SnAs2Se4 (I-4m2)

SnAs2Se4 was modelled from SnSb2Se4 (I-4m2; itself made from GeSb2Te4 by substitution) by replacing Sb by As.

The geometry is from PBEsol (VASP, 450 eV cutoff) under symmetry constraints. Values from the machine-learned potential PET-OMat-S follow a separate relaxation.

Computing times, on virtual CPUs of a shared server
Method | k-points | One run
PBEsol (VASP) | 9×9×9 | 2.7 min on 1 CPU
PET-OMat-S | n/a | under 1 s on 1 CPU
One run is the wall time to compute the 7-atom cell from scratch, at fixed geometry with those k-points, plus any analysis of its bands, orbitals and charges, which differs between methods.

A machine-learned potential finds that this structure, once disturbed, distorts and gains at least 75 meV per atom. The density of states is a broadened average over interpolated bands, and can be 20% or more from the value at the Fermi level itself.

{"space_group": "I-4m2 (No. 119)", "abc_angstrom": [5.522, 5.522, 10.959], "angles": [90, 90, 90], "sites": [["Se", "4f", 0.5, 0, 0.0058], ["Se", "4e", 0, 0, 0.2594], ["Sn", "2a", 0, 0, 0], ["As", "2b", 0, 0, 0.5], ["As", "2d", 0.5, 0, 0.25]]}

Formation energy (eV/atom): PBEsol gives −0.097, PET-OMat-S gives −0.076
Volume per atom (Å³): PBEsol gives 23.87, PET-OMat-S gives 25.00
Density of states at E_F (states/eV per atom): PBEsol gives 0.25

It has no band gap in PBEsol.

At 0 K, PET-OMat-S finds it unstable, with imaginary vibration at the zone centre (down to 148i cm⁻¹).